NiNbO2F2 (C2/c)

The starting structure is that of SbFeO2F2 (C2/c), with Fe replaced by Ni, and Sb replaced by Nb.

Method
VASP relaxed the atoms and the lattice in PBE+U, with PBE PAW potentials (O, F, Ni_pv, Nb_pv), a 520 eV cutoff, Gaussian smearing of 0.05 eV, U = 6.2 eV on Ni d and 5×5×4 k-points along the computed cell's own vectors. r2SCAN was run once at that geometry, with no U, from the same starting spins. The spins are collinear and spin–orbit coupling is left out, so no moment has an orbital part. An atom's moment is the part within a sphere round it, so the atoms' moments needn't add up to the cell's. In a test, such moments on V to Ni lay typically 0.2 to 0.4 μB from measured ordered moments. In a test, a search of spin orders like the one below ended with antiparallel spins for three in four known antiferromagnets, and with parallel ones for seven in eight ferromagnets.

Computing times, on virtual CPUs of a shared Intel Xeon server
Method | k-points | Work | Runs | Total CPU time
PBE+U (VASP) | 5×5×4 | 1 cell of 12 atoms, relaxed | 8 | 5.3 h
r2SCAN (VASP) | 5×5×4 | 1 cell of 12 atoms, fixed geometry | 1 | 98 min
A total includes any relaxation, mostly from another method's geometry, and further runs for band edges, spin states, other properties or references, whose cells and meshes can differ.

The atoms moved far, or the cell changed much in shape, as it relaxed. So its bonds may not be those of the starting structure. The PBE+U formation energy is against the pure elements, each relaxed by the same method but with no U on Ni. It includes the fitted corrections of Wang et al. (2021) that the Materials Project uses: −0.687 eV for each O, −0.462 eV for each F and −2.541 eV for each Ni. In a test on known compounds, such values lay typically 0.05 eV per atom from measured enthalpies, and over 0.18 in one case of ten. It doesn't show whether the crystal is stable against other compounds.

Structure
The crystal is monoclinic (C2/c). Its 12-atom cell in fractional coordinates:
a, b, c = 6.247, 6.247, 5.815 Å; α, β, γ = 111.96°, 111.96°, 50.73°
O 0.0021 0.199 0.0216
O 0.801 0.9979 0.4784
O 0.9979 0.801 0.9784
O 0.199 0.0021 0.5216
F 0.7245 0.5322 0.4022
F 0.4678 0.2755 0.0978
F 0.2755 0.4678 0.5978
F 0.5322 0.7245 0.9022
Ni 0 0.5 0
Ni 0.5 0 0.5
Nb 0.8689 0.1311 0.25
Nb 0.1311 0.8689 0.75

Spin moments in μB, in the same order of atoms:
PBE+U: 0.00 0.00 0.00 0.00 0.01 0.01 0.01 0.01 1.01 1.01 −0.02 −0.02
r2SCAN: 0.01 0.01 0.01 0.01 0.01 0.01 0.01 0.01 1.08 1.08 −0.12 −0.12

Results
Net spin moment of the 12-atom cell: PBE+U gives 2.00 μB, r2SCAN gives 2.00 μB
Formation energy: PBE+U gives −2.448 eV/atom
Volume: PBE+U gives 13.33 Å³ per atom

In PBE+U the state given has parallel spins, and a gap at the computed k-points. Its spins started with sizes of 3 μB on Ni and 0.6 μB on Nb. The crystal was first relaxed from a start with parallel spins, and two other patterns of signs were then tried at that geometry. The first state is the one given. The nearest other had antiparallel spins that cancel, and lay within 1 meV per atom of Ni of it, above or below. So small a difference leaves the true order open. The relaxation kept the symmetry of the atoms and their starting spins. Any distortions of under 0.02 Å were then averaged out.